Relaxed structures from a DFT study of interstitial Ru in Si2ON2 (Cmc21)

They can include metastable forms and reference structures, such as a clean host or a free molecule. Learned potentials proposed many of the starting structures, and made any amorphous part.

A periodic cell (N64O32RuSi64, charge -3, atomic moments summing to 0.5 μB), relaxed in r2SCAN:
161
Lattice="-8.8846 0 9.712 8.8846 0 9.712 -8.8846 11.0019 0" pbc="T T T"
N -6.387 7.565 0.747
O -8.885 8.963 2.237
Si -2.886 1.879 2.443
Si -1.588 4.666 2.422
Si -6.059 7.469 2.439
Si -10.16 10.092 2.409
Si -7.609 10.092 2.41
O -4.471 7.122 2.669
Ru 0 0.938 3.038
N -2.124 0.602 3.212
N 2.123 0.603 3.213
N -2.521 3.436 3.161
N -6.941 6.18 3.184
N -6.435 8.95 3.183
Si -2.839 3.529 4.849
Si -1.58 6.326 4.845
Si -11.709 9.131 4.832
Si -6.059 9.131 4.831
Si -1.285 0.843 4.93
Si 1.286 0.844 4.93
Si -5.999 3.581 4.856
Si -7.305 6.343 4.855
Si -2.896 9.081 4.859
O -4.424 3.877 5.097
O -8.884 6.624 5.117
O -4.46 9.404 5.096
N -6.388 2.072 5.609
N -2.44 2.06 5.615
N 2.44 2.061 5.615
N -6.92 4.827 5.612
N -1.947 4.82 5.597
N -6.388 7.583 5.604
N -2.504 7.568 5.606
N -10.792 10.312 5.635
N -6.976 10.313 5.635
O 0.001 0.995 6.086
Si -6.001 1.924 7.283
Si -2.834 1.912 7.261
Si 2.834 1.913 7.261
Si -7.306 4.68 7.28
Si -1.576 4.669 7.269
Si 1.577 4.669 7.27
Si -11.744 7.447 7.273
Si -6.025 7.447 7.272
Si -2.88 7.424 7.281
Si -10.415 10.187 7.285
Si -7.353 10.187 7.285
Si -1.583 10.178 7.291
O -4.426 1.631 7.51
O 4.426 1.632 7.509
O -8.885 4.358 7.511
O 0 4.383 7.52
O -4.452 7.095 7.518
O -8.884 9.771 7.683
N -6.914 0.682 8.033
N -6.388 3.436 8.036
N -2.479 3.428 8.042
N 2.48 3.428 8.042
N -10.828 6.191 8.036
N -6.941 6.191 8.036
N -1.963 6.176 8.029
N 1.964 6.176 8.03
N -11.386 8.942 8.043
N -6.382 8.942 8.043
N -2.501 8.927 8.031
N -1.988 0.659 8.079
N 1.99 0.659 8.079
Si -7.317 0.82 9.721
Si -1.578 0.814 9.718
Si 1.579 0.814 9.718
Si 7.317 0.82 9.721
Si -11.758 3.563 9.714
Si -6.012 3.563 9.714
Si -2.859 3.574 9.707
Si 2.859 3.574 9.707
Si -10.463 6.334 9.711
Si -7.306 6.334 9.711
Si -1.581 6.332 9.703
Si 1.581 6.332 9.703
Si -14.934 9.096 9.725
Si -11.772 9.084 9.705
Si -5.997 9.084 9.705
Si -2.836 9.095 9.724
O -8.885 1.276 9.806
O -4.435 3.897 9.941
O 4.435 3.898 9.941
O 0 6.613 9.899
O 0.001 1.111 9.973
O -8.884 6.649 9.959
O -13.344 9.4 9.953
O -4.424 9.4 9.954
N -15.881 10.31 10.435
N -1.888 10.309 10.434
N -6.367 2.06 10.463
N -2.464 2.08 10.476
N 2.464 2.081 10.476
N 6.366 2.06 10.462
N -10.838 4.821 10.457
N -6.931 4.822 10.458
N -1.952 4.824 10.467
N 1.951 4.824 10.467
N -11.393 7.571 10.468
N -6.376 7.572 10.468
N -2.498 7.565 10.459
N -10.846 10.315 10.487
N -6.923 10.314 10.488
Si -2.84 1.934 12.142
Si 2.84 1.935 12.142
Si -7.297 4.666 12.135
Si -1.573 4.685 12.138
Si 1.572 4.686 12.138
Si -11.782 7.426 12.139
Si -5.987 7.427 12.139
Si -10.46 10.167 12.15
Si -5.999 1.879 12.156
Si -2.826 7.469 12.151
Si -7.309 10.167 12.15
O -4.399 1.636 12.363
O 4.399 1.636 12.363
O 0 4.347 12.363
O -8.885 4.392 12.357
O -4.414 7.122 12.381
O -8.885 9.829 12.385
N -1.918 0.685 12.901
N 1.918 0.685 12.901
N -6.363 3.437 12.873
N -2.475 3.439 12.904
N 2.475 3.439 12.904
N -10.847 6.185 12.886
N -6.922 6.185 12.887
N -1.943 6.18 12.896
N -11.391 8.931 12.901
N -6.378 8.932 12.902
N -2.449 8.949 12.896
Si -1.574 0.825 14.579
Si 1.574 0.825 14.579
Si -6.045 3.53 14.562
Si -2.885 3.581 14.568
Si -7.304 6.327 14.558
Si -1.579 6.343 14.567
Si -5.988 9.082 14.572
O 0 1.143 14.84
O -4.46 3.877 14.809
O -8.884 6.656 14.786
O -4.423 9.404 14.808
N -2.497 2.072 15.321
N -6.937 4.821 15.31
N -1.965 4.827 15.324
N -6.38 7.569 15.318
N -2.497 7.582 15.316
N -10.837 10.316 15.323
N -6.932 10.316 15.323
Si -2.884 1.924 16.995
Si -1.579 4.68 16.992
Si -6.004 7.425 16.994
Si -7.303 10.179 17.003
O -4.432 7.097 17.231
O -8.885 9.867 17.22
N -1.971 0.681 17.744
N -2.497 3.436 17.748
N -6.383 8.927 17.743

A periodic cell (N64O32RuSi64, charge -1, atomic moments summing to 0.9 μB), relaxed in r2SCAN:
161
Lattice="-8.8846 0 9.712 8.8846 0 9.712 -8.8846 11.0019 0" pbc="T T T"
N -6.389 7.569 0.756
Si -2.885 1.892 2.431
Si -1.585 4.672 2.422
Si -6.017 7.431 2.433
Si -10.411 10.146 2.427
Si -7.357 10.146 2.427
O -8.884 9.57 2.603
O -4.445 7.081 2.665
Ru 0 1.578 3.143
N -1.958 0.648 3.176
N 1.959 0.648 3.177
N -2.482 3.409 3.18
N -6.946 6.187 3.184
N -6.359 8.944 3.175
Si -2.848 3.541 4.867
Si -6.003 3.578 4.856
Si -7.307 6.337 4.859
Si -1.575 6.325 4.856
Si -11.726 9.121 4.856
Si -6.042 9.122 4.857
Si -2.89 9.078 4.859
Si -1.28 0.899 4.977
Si 1.281 0.9 4.978
O -4.427 3.885 5.091
O -8.884 6.635 5.109
O -4.455 9.417 5.115
N -6.388 2.069 5.608
N -2.467 2.056 5.621
N 2.466 2.057 5.621
N -6.924 4.824 5.611
N -1.94 4.814 5.607
N -6.39 7.584 5.604
N -2.507 7.565 5.608
N -10.758 10.32 5.597
N -7.011 10.321 5.597
O 0 1.031 6.098
Si -6.009 1.924 7.28
Si -2.854 1.91 7.28
Si 2.854 1.911 7.28
Si -7.309 4.677 7.281
Si -1.573 4.667 7.282
Si 1.573 4.667 7.282
Si -11.749 7.438 7.276
Si -6.02 7.438 7.276
Si -2.877 7.418 7.282
Si -10.419 10.181 7.277
Si -7.35 10.182 7.277
Si -1.575 10.171 7.281
O -4.44 1.614 7.521
O 4.44 1.613 7.521
O -8.885 4.351 7.516
O 0 4.367 7.536
O -4.448 7.094 7.525
O -8.884 9.773 7.654
N -6.933 0.679 8.031
N -6.388 3.433 8.039
N -2.487 3.426 8.046
N 2.488 3.427 8.046
N -10.826 6.187 8.035
N -6.943 6.187 8.035
N -1.951 6.179 8.037
N 1.951 6.179 8.037
N -11.391 8.943 8.03
N -6.378 8.943 8.03
N -2.497 8.927 8.034
N -1.988 0.655 8.07
N 1.989 0.655 8.07
Si -7.309 0.827 9.705
Si -1.576 0.814 9.716
Si 1.578 0.815 9.716
Si 7.31 0.826 9.704
Si -11.763 3.573 9.71
Si -6.006 3.573 9.71
Si -2.86 3.572 9.714
Si 2.86 3.573 9.714
Si -10.46 6.33 9.708
Si -7.309 6.331 9.708
Si -1.575 6.327 9.709
Si 1.575 6.328 9.709
Si -14.912 9.08 9.712
Si -11.762 9.083 9.701
Si -6.007 9.083 9.701
Si -2.857 9.08 9.712
O -8.884 1.209 9.917
O 0 6.648 9.943
O 0.001 1.13 9.96
O -4.435 3.898 9.958
O 4.435 3.899 9.958
O -8.885 6.641 9.962
O -13.337 9.404 9.957
O -4.431 9.404 9.956
N -6.37 2.06 10.462
N -2.486 2.068 10.476
N 2.487 2.069 10.476
N 6.37 2.059 10.461
N -10.839 4.817 10.463
N -6.931 4.818 10.463
N -1.942 4.82 10.47
N 1.941 4.82 10.47
N -11.387 7.57 10.463
N -6.383 7.57 10.463
N -2.495 7.568 10.468
N -15.858 10.313 10.451
N -10.837 10.311 10.479
N -6.932 10.311 10.479
N -1.91 10.313 10.45
Si -6 1.892 12.143
Si -2.856 1.921 12.144
Si 2.857 1.921 12.144
Si -7.3 4.673 12.134
Si -1.573 4.676 12.143
Si 1.573 4.677 12.143
Si -11.761 7.421 12.136
Si -6.008 7.422 12.136
Si -2.868 7.431 12.145
Si -10.458 10.164 12.146
Si -7.311 10.164 12.146
O -4.427 1.587 12.389
O 4.427 1.587 12.389
O 0 4.348 12.387
O -8.885 4.351 12.359
O -4.44 7.082 12.377
O -8.884 9.832 12.389
N -1.931 0.678 12.898
N 1.932 0.679 12.898
N -6.402 3.41 12.892
N -2.497 3.433 12.897
N 2.498 3.434 12.897
N -10.832 6.178 12.892
N -6.937 6.179 12.892
N -1.939 6.186 12.896
N -11.396 8.929 12.898
N -6.373 8.929 12.899
N -2.524 8.943 12.886
Si -1.572 0.823 14.572
Si 1.573 0.824 14.572
Si -6.037 3.542 14.579
Si -2.881 3.578 14.568
Si -7.309 6.325 14.568
Si -1.578 6.337 14.571
Si -5.994 9.079 14.571
O 0 1.144 14.828
O -4.457 3.884 14.802
O -8.884 6.656 14.804
O -4.428 9.417 14.826
N -2.496 2.069 15.32
N -6.944 4.815 15.319
N -1.961 4.823 15.323
N -6.377 7.566 15.32
N -2.495 7.584 15.316
N -10.834 10.315 15.321
N -6.935 10.315 15.321
Si -2.876 1.924 16.991
Si -1.576 4.676 16.993
Si -6.007 7.419 16.994
Si -7.309 10.171 16.993
O -4.436 7.094 17.237
O -8.885 9.852 17.233
N -1.951 0.679 17.743
N -6.387 8.928 17.747
N -2.497 3.432 17.75

A periodic cell (N64O32RuSi64, charge +1, atomic moments summing to 0.9 μB), relaxed in r2SCAN:
161
Lattice="-8.8846 0 9.712 8.8846 0 9.712 -8.8846 11.0019 0" pbc="T T T"
N -6.405 7.6 0.761
Si -2.892 1.898 2.446
Si -6.029 7.449 2.433
Si -7.313 10.199 2.438
Si -1.559 4.653 2.473
O -4.462 7.102 2.682
O -8.88 9.853 2.665
N -1.951 0.664 3.187
N 1.911 0.719 3.191
N -2.499 3.411 3.185
N -6.965 6.212 3.179
N -6.379 8.968 3.187
Si -1.582 0.813 4.865
Si 1.558 0.855 4.874
Si -6.015 3.604 4.854
Si -2.874 3.566 4.866
Si -1.58 6.319 4.859
Si -7.322 6.359 4.852
Si -11.753 9.063 4.868
Si -6.013 9.107 4.862
O -0.016 1.165 5.116
O -4.441 3.912 5.105
O -8.894 6.666 5.113
O -4.438 9.417 5.106
N -2.519 2.049 5.614
N -6.399 2.096 5.611
N 2.488 2.096 5.624
N -1.936 4.803 5.609
N -6.936 4.851 5.605
N -6.395 7.597 5.61
N -2.517 7.55 5.609
N -10.819 10.301 5.617
N -6.939 10.348 5.616
Si -6.012 1.946 7.274
Si -2.876 1.904 7.29
Si 2.864 1.945 7.297
Si -7.305 4.71 7.27
Si -1.568 4.657 7.285
Si 1.575 4.694 7.301
Si -11.758 7.403 7.293
Si -2.876 7.404 7.284
Si -6.014 7.454 7.279
Si -1.575 10.148 7.278
Si -10.453 10.157 7.291
Si -7.312 10.195 7.29
O -4.454 1.585 7.545
O 4.432 1.598 7.539
O -8.869 4.327 7.528
O 0.006 4.343 7.538
O -4.452 7.094 7.534
O -8.878 9.848 7.538
N -6.973 0.721 8.034
N -1.947 0.664 8.042
N 1.933 0.706 8.044
N -2.502 3.418 8.039
N -6.335 3.485 8.01
N -10.828 6.15 8.046
N -6.96 6.22 8.037
N -1.951 6.164 8.039
N 1.931 6.212 8.046
N -11.371 8.907 8.047
N -2.494 8.909 8.041
N -6.375 8.96 8.044
N 2.525 3.464 8.05
Si -7.347 0.821 9.691
Si -1.565 0.807 9.714
Si 7.224 0.774 9.712
Si 1.577 0.856 9.719
Si -11.736 3.547 9.708
Si -5.995 3.641 9.68
Si -2.854 3.559 9.714
Si 2.901 3.614 9.724
Si -10.435 6.313 9.708
Si -1.577 6.311 9.712
Si 1.565 6.35 9.719
Si -7.321 6.415 9.702
Si -11.75 9.049 9.717
Si -2.876 9.044 9.712
Si -14.892 9.098 9.72
Si -6.005 9.114 9.716
O -8.955 1.139 9.996
O 0.001 1.159 9.968
O -4.436 3.885 9.989
O 4.485 3.959 9.977
O -8.887 6.723 9.964
O -0.011 6.651 9.966
O -13.317 9.402 9.973
O -4.433 9.42 9.958
Ru -8.424 3.27 10.259
N -10.638 4.712 10.444
N -2.5 2.047 10.462
N 6.328 2.025 10.47
N 2.519 2.096 10.466
N -6.545 2.167 10.487
N -1.94 4.8 10.468
N 1.96 4.846 10.474
N -6.963 4.888 10.485
N -11.408 7.513 10.467
N -2.515 7.541 10.47
N -6.373 7.604 10.477
N -10.814 10.29 10.463
N -6.932 10.348 10.473
N -1.951 10.278 10.476
N -15.817 10.36 10.47
Si -2.887 1.906 12.129
Si 2.86 1.945 12.147
Si -1.575 4.655 12.143
Si 1.568 4.693 12.142
Si -11.774 7.409 12.146
Si -2.869 7.407 12.148
Si -10.459 10.159 12.141
Si -7.314 10.197 12.144
Si -6.05 1.961 12.171
Si -7.295 4.715 12.201
Si -6.007 7.461 12.156
Si -1.575 10.153 12.151
O -4.48 1.595 12.296
O 4.424 1.595 12.419
O 0 4.342 12.383
O -4.445 7.102 12.397
O -8.883 9.855 12.394
O -8.869 4.391 12.547
N -1.974 0.662 12.896
N 1.922 0.711 12.894
N -2.512 3.412 12.892
N -6.349 3.478 12.919
N 2.504 3.459 12.896
N -10.851 6.162 12.893
N -6.936 6.229 12.917
N -1.95 6.163 12.9
N -11.382 8.915 12.893
N -2.491 8.912 12.907
N -6.373 8.97 12.904
Si -1.583 0.814 14.565
Si 1.558 0.854 14.567
Si -6.003 3.609 14.603
Si -2.867 3.564 14.569
Si -1.575 6.318 14.571
Si -7.318 6.362 14.591
Si -11.758 9.064 14.567
Si -6.009 9.106 14.58
O -0.016 1.16 14.815
O -4.429 3.912 14.844
O -8.897 6.665 14.813
O -4.435 9.411 14.827
N -2.516 2.049 15.321
N -1.926 4.798 15.319
N -6.933 4.852 15.341
N -2.511 7.548 15.331
N -6.395 7.603 15.34
N -10.821 10.3 15.318
N -6.937 10.351 15.326
Si -2.883 1.903 16.989
Si -1.565 4.649 16.989
Si -6.015 7.447 17.009
Si -7.313 10.19 16.993
O -4.448 7.098 17.258
O -8.881 9.858 17.252
N -1.971 0.652 17.749
N -2.483 3.404 17.75
N -6.374 8.967 17.759

A periodic cell (N64O32RuSi64, charge +3, atomic moments summing to 0.9 μB), relaxed in r2SCAN:
161
Lattice="-8.8846 0 9.712 8.8846 0 9.712 -8.8846 11.0019 0" pbc="T T T"
N -6.371 7.563 0.758
Si -2.997 1.991 2.4
Si -1.569 4.642 2.423
Si -5.988 7.386 2.423
Si -7.209 10.159 2.391
Ru 0 1.407 2.614
O -4.418 7.096 2.699
O -8.885 10.319 2.662
N -1.967 0.745 3.15
N 1.967 0.745 3.15
N -2.545 3.438 3.192
N -6.931 6.18 3.188
N -6.429 8.915 3.194
O 0 1.247 4.734
Si -1.652 0.841 4.901
Si 1.651 0.841 4.901
Si -6.04 3.572 4.861
Si -2.9 3.607 4.881
Si -7.318 6.32 4.859
Si -1.562 6.33 4.869
Si -11.743 9.056 4.879
Si -6.026 9.057 4.879
O -4.465 3.9 5.119
O -8.884 6.675 5.086
O -4.464 9.421 5.075
N -6.393 2.058 5.61
N -2.512 2.082 5.635
N 2.511 2.082 5.635
N -6.961 4.814 5.614
N -1.938 4.813 5.613
N -6.394 7.564 5.622
N -2.524 7.556 5.599
N -10.792 10.325 5.602
N -6.977 10.325 5.603
Si -6.029 1.923 7.277
Si -2.897 1.923 7.324
Si 2.897 1.923 7.324
Si -7.323 4.671 7.286
Si -1.57 4.668 7.295
Si 1.57 4.668 7.294
Si -11.755 7.409 7.296
Si -6.015 7.409 7.296
Si -2.876 7.407 7.277
Si -10.459 10.167 7.309
Si -7.31 10.167 7.31
Si -1.566 10.154 7.279
O -4.465 1.569 7.546
O 4.464 1.569 7.545
O 0 4.321 7.528
O -4.445 7.084 7.537
O -8.885 9.851 7.521
O -8.885 4.327 7.557
N -6.991 0.69 8.044
N -1.942 0.683 8.036
N 1.942 0.683 8.036
N -6.384 3.431 8.036
N -2.517 3.436 8.046
N 2.517 3.436 8.046
N -10.82 6.176 8.045
N -6.949 6.176 8.045
N -1.934 6.183 8.038
N 1.934 6.183 8.038
N -11.391 8.929 8.039
N -6.378 8.929 8.039
N -2.511 8.927 8.03
Si -7.275 0.824 9.707
Si -1.566 0.824 9.717
Si 1.567 0.824 9.717
Si 7.275 0.824 9.707
Si -11.764 3.603 9.692
Si -6.006 3.604 9.693
Si -2.863 3.582 9.726
Si 2.863 3.582 9.725
Si -10.45 6.329 9.714
Si -7.319 6.329 9.714
Si -1.566 6.328 9.712
Si 1.566 6.328 9.712
Si -14.866 9.048 9.688
Si -2.903 9.048 9.688
Si -11.745 9.075 9.721
Si -6.024 9.075 9.721
O 0 1.158 9.95
O -4.442 3.892 9.987
O 4.442 3.892 9.987
O -8.884 6.646 9.981
O 0 6.678 9.973
O -13.318 9.412 9.972
O -4.451 9.412 9.972
O -8.885 1.184 10.156
N -15.812 10.307 10.449
N -1.957 10.307 10.448
N -6.381 2.079 10.476
N -2.491 2.066 10.468
N 2.491 2.067 10.468
N 6.381 2.078 10.476
N -10.811 4.806 10.469
N -6.958 4.806 10.469
N -1.938 4.823 10.471
N 1.938 4.823 10.471
N -11.384 7.559 10.469
N -6.386 7.559 10.469
N -2.514 7.563 10.47
N -10.82 10.315 10.467
N -6.949 10.315 10.467
Si -2.804 1.912 12.147
Si 2.804 1.913 12.147
Si -5.888 1.99 12.112
Si -7.315 4.642 12.136
Si -1.568 4.673 12.143
Si 1.567 4.673 12.143
Si -11.724 7.412 12.144
Si -6.045 7.412 12.144
Si -2.896 7.386 12.135
Si -10.443 10.155 12.139
Si -7.326 10.155 12.14
Si -1.676 10.159 12.103
O -4.386 1.546 12.405
O 4.386 1.547 12.405
O -8.885 4.035 12.356
O 0 4.358 12.398
O -4.466 7.096 12.412
O -8.885 9.794 12.382
N -1.901 0.668 12.899
N 1.901 0.668 12.899
N -6.34 3.438 12.904
N -2.49 3.428 12.898
N 2.49 3.428 12.898
N -10.752 6.163 12.885
N -7.017 6.163 12.885
N -1.953 6.18 12.9
N -11.382 8.924 12.896
N -6.387 8.924 12.897
N -2.455 8.914 12.906
Si -1.561 0.812 14.577
Si 1.561 0.813 14.577
Si -5.984 3.607 14.593
Si -2.845 3.572 14.573
Si -7.322 6.33 14.581
Si -1.566 6.32 14.571
Si -11.766 9.075 14.564
Si -6.003 9.075 14.564
O -4.419 3.899 14.831
O -4.421 9.421 14.786
O 0 1.133 14.865
O -8.884 6.655 14.865
N -2.492 2.057 15.322
N -6.946 4.814 15.326
N -1.924 4.814 15.326
N -6.36 7.557 15.311
N -2.49 7.563 15.334
N -10.843 10.311 15.331
N -6.927 10.311 15.331
Si -2.855 1.922 16.989
Si -1.562 4.671 16.998
Si -6.008 7.408 16.99
Si -7.319 10.154 16.991
O -4.44 7.084 17.249
O -8.885 9.824 17.258
N -2.501 3.43 17.748
N -6.374 8.928 17.742
N -1.894 0.69 17.755

A periodic cell (N32O16RuSi32), relaxed in r2SCAN:
81
Lattice="8.8846 -5.5009 0 -8.8846 -5.5009 0 0 -5.5009 -9.712" pbc="T T T"
O 4.403 -12.569 -9.561
O 0.018 -15.369 -9.467
O -4.446 -12.603 -9.471
O 0.013 -9.784 -9.501
N 1.841 -11.749 -9.06
N 2.523 -14.489 -9.015
N -2.444 -14.364 -8.965
N -6.98 -11.75 -8.982
N -1.963 -11.602 -8.971
N 6.878 -11.618 -8.957
N 2.543 -8.997 -8.988
N -2.503 -8.852 -8.952
Si 1.576 -11.902 -7.37
Si -1.575 -11.733 -7.307
Si -6.039 -9.172 -7.337
Si 2.919 -9.098 -7.33
Si -2.94 -9.034 -7.291
Si 6.101 -8.998 -7.297
Si 1.497 -6.397 -7.311
Si -1.638 -6.282 -7.285
O -0.005 -12.062 -7.051
O -4.472 -9.514 -7.072
O -0.088 -6.752 -7.054
O 4.521 -9.416 -7.02
N 2.464 -13.172 -6.586
Ru 4.007 -11.661 -6.618
N -7 -10.381 -6.577
N -1.931 -10.216 -6.551
N 2.465 -7.629 -6.559
N -2.485 -12.986 -6.546
N 2.157 -10.456 -6.543
N 7.014 -10.243 -6.543
N -2.766 -7.431 -6.531
Si 1.661 -10.246 -4.867
Si -1.509 -10.118 -4.885
Si 2.87 -7.447 -4.884
Si 6.029 -7.361 -4.869
Si 1.607 -4.659 -4.881
Si -1.527 -4.612 -4.856
O 0.089 -9.861 -4.768
Si -2.93 -7.353 -4.758
Si -5.818 -7.338 -4.848
O 4.441 -7.08 -4.668
O 0.042 -4.303 -4.596
N -6.301 -8.945 -4.174
N 1.939 -11.737 -4.095
N -1.928 -11.62 -4.12
N 2.546 -8.97 -4.133
N -2.366 -8.871 -4.106
N 6.417 -8.87 -4.121
N 1.936 -6.206 -4.149
N -1.924 -6.111 -4.114
O -4.366 -7.282 -3.979
Si 2.882 -9.116 -2.454
Si -2.837 -9.033 -2.453
Si 1.581 -6.338 -2.473
Si 2.932 -3.597 -2.495
Si -2.86 -3.53 -2.451
Si -7.307 -6.381 -2.441
Si -1.562 -6.274 -2.434
Si 7.326 -6.285 -2.443
O -0.003 -12.161 -2.177
O -4.389 -9.44 -2.183
O 4.463 -9.392 -2.201
O 0.004 -6.615 -2.203
N 1.967 -10.367 -1.697
N -1.902 -10.272 -1.688
N -6.39 -7.623 -1.686
N 2.469 -7.611 -1.728
N -2.476 -7.523 -1.678
N 6.378 -7.517 -1.697
N -1.93 -4.758 -1.685
N 1.985 -4.836 -1.725
Si 2.84 -7.461 -0.061
Si 1.567 -4.696 -0.065
Si -2.86 -7.366 -0.018
Si -7.307 -4.724 -0.034
Si -1.572 -4.595 -0.013
Si 7.323 -4.631 -0.017
Si 2.873 -1.963 -0.027
Si -2.899 -1.863 -0.033

A periodic cell (N32O16RuSi32, charge +3, atomic moments summing to 1 μB), relaxed in r2SCAN:
81
Lattice="8.8846 -5.5009 0 -8.8846 -5.5009 0 0 -5.5009 -9.712" pbc="T T T"
Si -2.866 -12.95 -9.706
Si 2.929 -12.86 -9.678
Si -7.326 -10.108 -9.698
Si 1.575 -10.106 -9.695
O -4.42 -12.553 -9.469
O -0.009 -9.822 -9.511
O -0.005 -15.282 -9.443
O 4.498 -12.545 -9.443
N -2.529 -14.482 -8.984
N 2.517 -14.377 -8.968
N -1.887 -11.728 -8.991
N -6.956 -11.635 -8.963
N 1.966 -11.625 -8.968
N -2.531 -8.976 -8.994
N 2.51 -8.871 -8.968
N -1.834 -6.241 -8.979
Si -1.549 -11.869 -7.311
Si 1.59 -11.794 -7.299
Si -2.892 -9.121 -7.328
Si 6.03 -9.123 -7.308
Si -6.002 -9.03 -7.3
Si 2.917 -9.05 -7.316
Si -1.53 -6.382 -7.301
Si 1.595 -6.289 -7.296
O 0.029 -12.119 -7.017
O -4.455 -9.403 -7.017
O 4.46 -9.422 -7.012
O 0.048 -6.735 -6.866
N -2.466 -13.117 -6.55
N -1.992 -10.372 -6.565
N 6.977 -10.368 -6.559
N 1.96 -10.264 -6.55
N -2.471 -7.621 -6.562
N 2.572 -7.514 -6.56
N 2.539 -13.014 -6.535
N -6.958 -10.266 -6.55
Si -1.647 -10.232 -4.911
Si 1.551 -10.17 -4.915
Si -2.867 -7.473 -4.914
Si 6.062 -7.478 -4.885
Si -5.962 -7.35 -4.872
Si 2.947 -7.361 -4.921
Si -1.519 -4.669 -4.911
Si 1.575 -4.535 -4.903
O -0.05 -9.729 -4.726
O -4.381 -7.016 -4.587
O 0.018 -4.28 -4.596
O 4.479 -7.148 -4.55
Ru 0.236 -7.552 -4.255
N -1.71 -6.318 -4.181
N -1.915 -11.723 -4.124
N 1.984 -11.599 -4.104
N -2.473 -8.95 -4.107
N 6.388 -9.006 -4.137
N -6.345 -8.872 -4.113
N 2.193 -8.73 -4.078
N 1.87 -6.158 -4.146
Si -2.892 -3.595 -2.469
O 4.388 -9.407 -2.377
Si -2.859 -9.123 -2.422
Si 2.82 -9.023 -2.405
O 0.072 -6.746 -2.39
Si 7.326 -6.364 -2.437
Si -7.309 -6.276 -2.422
Si -1.619 -6.348 -2.414
Si 1.708 -6.231 -2.367
Si 2.897 -3.489 -2.429
O 0.02 -12.17 -2.228
O -4.438 -9.402 -2.202
N -1.928 -10.355 -1.683
N 1.891 -10.247 -1.674
N -2.466 -7.607 -1.681
N 6.386 -7.607 -1.7
N -6.343 -7.489 -1.684
N 2.571 -7.492 -1.66
N -1.96 -4.853 -1.705
N 1.936 -4.727 -1.679
Si -1.574 -4.695 -0.009
Si 7.334 -4.695 -0.005
Si -2.835 -1.94 -0.014
Si 2.89 -1.856 -0.003

A periodic cell (N32O16RuSi32, charge +1, atomic moments summing to 0.9 μB), relaxed in r2SCAN:
81
Lattice="8.8846 -5.5009 0 -8.8846 -5.5009 0 0 -5.5009 -9.712" pbc="T T T"
O -0.033 -15.334 -9.489
O -4.426 -12.581 -9.466
O 4.457 -12.615 -9.472
O -0.013 -9.857 -9.468
N 2.461 -14.394 -8.979
N -1.901 -11.752 -8.979
N 6.957 -11.752 -8.98
N -6.942 -11.639 -8.972
N 1.982 -11.637 -8.978
N -2.539 -9.005 -8.966
N 6.317 -9.013 -9.004
N 2.486 -8.886 -8.974
Si -1.525 -11.849 -7.323
Si 1.669 -11.765 -7.305
Si -2.931 -9.157 -7.297
Si 5.998 -9.161 -7.332
Si -6.056 -9.045 -7.311
Si 2.863 -9.011 -7.305
Si -1.579 -6.448 -7.315
Si 1.528 -6.299 -7.312
O 0.084 -12.151 -7.011
O -4.513 -9.499 -7.043
O 4.433 -9.367 -7.021
O -0.01 -6.745 -7.05
Ru -0.449 -14.306 -6.739
N -7.175 -10.193 -6.574
N 2.517 -7.488 -6.558
N -2.32 -13.198 -6.532
N 2.57 -13.017 -6.55
N -1.969 -10.389 -6.546
N 1.95 -10.256 -6.547
N -2.545 -7.642 -6.547
N -1.931 -4.918 -6.535
Si -1.569 -10.224 -4.869
Si 1.577 -10.137 -4.87
Si -2.877 -7.491 -4.859
Si 6.066 -7.49 -4.851
Si -5.999 -7.393 -4.859
Si 2.906 -7.393 -4.885
Si -1.589 -4.742 -4.821
Si 1.55 -4.646 -4.827
O 4.501 -7.102 -4.731
O -0.006 -9.846 -4.648
O -4.428 -7.108 -4.586
O -0.022 -4.416 -4.441
N -1.891 -11.753 -4.12
N 1.955 -11.65 -4.123
N -2.522 -9.008 -4.119
N 6.344 -9.01 -4.101
N -6.403 -8.9 -4.119
N 2.507 -8.893 -4.124
N -1.934 -6.265 -4.112
N 2.006 -6.146 -4.12
Si -2.879 -9.138 -2.442
Si 2.864 -9.056 -2.446
Si -1.556 -6.392 -2.438
Si 7.332 -6.39 -2.438
Si -7.304 -6.307 -2.448
Si 1.59 -6.306 -2.449
Si -2.888 -3.642 -2.421
Si 2.868 -3.552 -2.44
O 0.022 -12.182 -2.184
O -4.457 -9.423 -2.195
O 4.421 -9.428 -2.172
O 0.026 -6.675 -2.212
N -1.963 -10.389 -1.695
N 1.912 -10.284 -1.701
N -2.475 -7.636 -1.685
N 6.406 -7.634 -1.686
N -6.357 -7.532 -1.693
N 2.525 -7.537 -1.696
N -1.96 -4.887 -1.683
N 1.922 -4.784 -1.695
Si -2.872 -7.47 -0.025
Si 2.881 -7.396 -0.026
Si -1.576 -4.716 -0.019
Si 7.292 -4.733 -0.03
Si -7.335 -4.639 -0.031
Si 1.568 -4.634 -0.022
Si -2.871 -1.984 -0.02
Si 2.878 -1.879 -0.018
